Relaxed structures: La2ZnPtO6

The crystal structure of La2ZnPtO6 was changed from P21/c to C2/m or R-3. The composition was held, and the atoms and the lattice relaxed within each structure's symmetry.

La2ZnPtO6 (P21/c), relaxed in PBEsol (Quantum ESPRESSO):
{"group": "P2_1/c", "cell": {"a": 5.54, "b": 5.716, "c": 9.627, "beta": 125.11}, "sites": [["La", "4e", 0.2631, 0.0561, 0.7494], ["O", "4e", 0.1612, 0.023, 0.2522], ["O", "4e", 0.2535, 0.7014, 0.0475], ["O", "4e", 0.352, 0.209, 0.0494], ["Pt", "2d", 0.5, 0, 0.5], ["Zn", "2a", 0, 0, 0]]}

La2ZnPtO6 (P21/c), relaxed in TM (VASP):
{"group": "P2_1/c", "cell": {"a": 5.587, "b": 5.699, "c": 9.709, "beta": 125.08}, "sites": [["La", "4e", 0.2378, 0.051, 0.7495], ["O", "4e", 0.1603, 0.2034, 0.4532], ["O", "4e", 0.2518, 0.7087, 0.4525], ["O", "4e", 0.3398, 0.0181, 0.252], ["Pt", "2d", 0.5, 0, 0.5], ["Zn", "2a", 0, 0, 0]]}

La2ZnPtO6 (C2/m), relaxed in PBEsol (Quantum ESPRESSO):
{"group": "C2/m", "cell": {"a": 9.737, "b": 5.507, "c": 5.674, "beta": 125.51}, "sites": [["La", "4i", 0.2496, 0, 0.7378], ["O", "4i", 0.246, 0.5, 0.8406], ["O", "8j", 0.057, 0.2519, 0.3093], ["Pt", "2d", 0, 0.5, 0.5], ["Zn", "2a", 0, 0, 0]]}

La2ZnPtO6 (R-3), relaxed in PBEsol (Quantum ESPRESSO):
{"group": "R-3", "cell": {"a": 5.701, "c": 13.14}, "sites": [["La", "6c", 0, 0, 0.251], ["O", "18f", 0.0051, 0.418, 0.2499], ["Pt", "3b", 0, 0, 0.5], ["Zn", "3a", 0, 0, 0]]}

La2ZnPtO6 (R-3), relaxed in TM (VASP):
{"group": "R-3", "cell": {"a": 5.727, "c": 13.245}, "sites": [["La", "6c", 0, 0, 0.2507], ["O", "18f", 0.0038, 0.419, 0.2498], ["Pt", "3b", 0, 0, 0.5], ["Zn", "3a", 0, 0, 0]]}
